Relaxed structures: ZnSnO3

In ZnSnO3, every Sn atom was replaced by Si, Ge or W. Each began in the structure of ZnSnO3, and the atoms and the lattice relaxed within its symmetry.

ZnSnO3 (C2/m), relaxed in PBE:
{"group": "C2/m", "cell": {"a": 13.027, "b": 3.27, "c": 6.169, "beta": 104.2}, "sites": [["O", "4i", 0.0028, 0.5, 0.7425], ["O", "4i", 0.1659, 0, 0.1077], ["O", "4i", 0.1755, 0, 0.5581], ["Sn", "4i", 0.1549, 0.5, 0.3072], ["Zn", "4i", 0.0845, 0, 0.7871]]}

ZnGeO3 (C2/m), relaxed in PBE:
{"group": "C2/m", "cell": {"a": 12.514, "b": 3.036, "c": 5.978, "beta": 105.27}, "sites": [["Ge", "4i", 0.1607, 0.5, 0.3107], ["O", "4i", 0.0132, 0.5, 0.2671], ["O", "4i", 0.1698, 0, 0.122], ["O", "4i", 0.1795, 0, 0.5597], ["Zn", "4i", 0.0843, 0, 0.7878]]}

ZnWO3 (C2/m), relaxed in r2SCAN:
{"group": "C2/m", "cell": {"a": 13.593, "b": 2.882, "c": 6.061, "beta": 108.03}, "sites": [["O", "4i", 0.0249, 0.5, 0.2686], ["O", "4i", 0.1618, 0, 0.5976], ["O", "4i", 0.1624, 0, 0.1159], ["W", "4i", 0.1737, 0.5, 0.3541], ["Zn", "4i", 0.0717, 0, 0.7963]]}

ZnGeO3 (C2/m), held on the lattice of ZnSnO3, relaxed in PBE:
{"group": "C2/m", "cell": {"a": 13.027, "b": 3.27, "c": 6.169, "beta": 104.2}, "sites": [["Ge", "4i", 0.1628, 0.5, 0.3096], ["O", "4i", 0.0175, 0.5, 0.2751], ["O", "4i", 0.159, 0, 0.1256], ["O", "4i", 0.1846, 0, 0.5739], ["Zn", "4i", 0.073, 0, 0.7888]]}
